Computed properties of Cd3PbF8 (Pm-3m)

Cd3PbF8 was derived from PbF2 (Fm-3m) by replacing 75% of the Pb by Cd in an ordered pattern.

The geometry is from PBEsol (VASP, 520 eV cutoff) under symmetry constraints. Single-point runs followed with GLLB-SC (GPAW).

Computing times, on virtual CPUs of a shared server
Method | k-points | One run
PBEsol (VASP) | 5×5×5 | not given
GLLB-SC (GPAW) | 5×5×5 | 3.2 min on 2 CPUs
One run is the wall time to compute the 12-atom cell from scratch, at fixed geometry with those k-points, plus any analysis of its bands, orbitals and charges, which differs between methods.

Spin-orbit coupling is left out of the properties listed below, though the crystal holds Pb. The thermal expansion is from quasi-harmonic theory to first order, for the perfect crystal. Against 85 measured crystals, PBEsol's mean coefficient was typically 8% off in insulators and 12% in metals, mostly too low, and one time in ten a quarter off or more. The phonons were computed in supercells, with k-meshes of their own.

The crystal is cubic (Pm-3m). Its primitive cell in extended XYZ format, in Å:
12
Lattice="-5.517 0 0 0 0 -5.517 0 -5.517 0" pbc="T T T"
F -1.331 -1.428 -1.331
F -1.331 -4.089 -4.186
F -4.186 -4.089 -1.331
F -4.186 -1.428 -4.186
F -4.186 -4.089 -4.186
F -4.186 -1.428 -1.331
F -1.331 -1.428 -4.186
F -1.331 -4.089 -1.331
Cd 0 0 0
Cd 0 -2.758 -2.758
Cd -2.758 -2.758 0
Pb -2.758 0 -2.758

At 0 K, PBEsol finds no imaginary vibration at the zone centre, though PBE in the program Quantum ESPRESSO finds it unstable, with imaginary vibration at the zone centre (down to 59i cm⁻¹). Its PBEsol energy of mixing from PbF2 and CdF2 in the Fm-3m structure is +13 meV/atom.

Method | Band gap (eV) | Formation energy (eV/atom) | Volume per atom (Å³) | Mean linear thermal expansion coefficient at 300 K (10⁻⁶/K)
PBEsol | 2.70 | −2.208 | 13.99 | 20.2
GLLB-SC | 4.80 | n/a | n/a | n/a

In PBEsol the gap is indirect; the valence edge is mainly F p and Pb s; the conduction edge is mainly Cd s and F p.